Zr2MoPd (P4/mmm)

Zr2MoPd was derived from Zr2MoAu (P4/mmm) by replacing Au by Pd.

Method
We optimised the atoms and lattice with plane-wave r2SCAN in our DFT code, keeping the symmetry. We then ran RPA@r2SCAN (VASP) on the result. For comparison we relaxed it with the hybrid HSE06 (our DFT code) and PBEsol (our DFT code).

Computing times, on virtual CPUs of a shared AMD EPYC server
Method | k-points | One run
r2SCAN (our DFT code) | 11×11×6 | 42 s on 1 CPU
PBEsol (our DFT code) | 11×11×6 | 27 s on 1 CPU
MS-PBEl (VASP) | 11×11×6 | not given
r2SCAN+SOC (our DFT code) | 11×11×6 | 62 s on 1 CPU
HSE06 (our DFT code) | 9×9×5 | 67 s on 2 CPUs
RPA@r2SCAN (VASP) | n/a | not given
One run is the wall time to compute the 4-atom cell from scratch, at fixed geometry with those k-points, plus any analysis of its bands, orbitals and charges, which differs between methods. The RPA's time for a cell covers about twenty starts of its program, on the primitive cell and several k-meshes, which count as one run.

The RPA's numerical error is about 5 meV per atom in a crystal with a clear gap and 15 in one without, or at times three times that, so it doesn't resolve smaller differences. HSE06 tends to make a metal's bands too wide and its moments too large, so a GGA is often nearer to measurement. The density of states is a broadened average over interpolated bands, and can be 20% or more from the value at the Fermi level itself.

Properties
Property | Method and value
Formation energy (eV/atom) | r2SCAN gives −0.419, HSE06 gives −0.457, PBEsol gives −0.416, RPA@r2SCAN gives −0.405
Volume per atom (Å³) | r2SCAN gives 18.52, HSE06 gives 18.44, PBEsol gives 17.99
Bulk modulus (GPa) | PBEsol gives 158
Density of states at E_F (states/eV per atom) | r2SCAN gives 0.62, HSE06 gives 0.53, PBEsol gives 0.65
Shear modulus (GPa) | PBEsol gives 51
Debye temperature from elasticity (K) | PBEsol gives 306

It has no band gap in r2SCAN, and the states at the Fermi level are mainly Zr d and Mo d. It has none in HSE06 either. The force field EAM has no result, as it relaxes the parent to another structure.

Stability
At 0 K, r2SCAN finds no imaginary vibration at the zone centre, though HSE06 finds it unstable against strain.

Structure
The crystal is tetragonal (P4/mmm). Its primitive cell in extended XYZ format, in Å:
4
Lattice="3.3546 0 0 0 0 -3.3546 0 6.5842 0" pbc="T T T"
Zr 0 1.587 0
Zr 0 4.997 0
Mo 1.677 0 -1.677
Pd 1.677 3.292 -1.677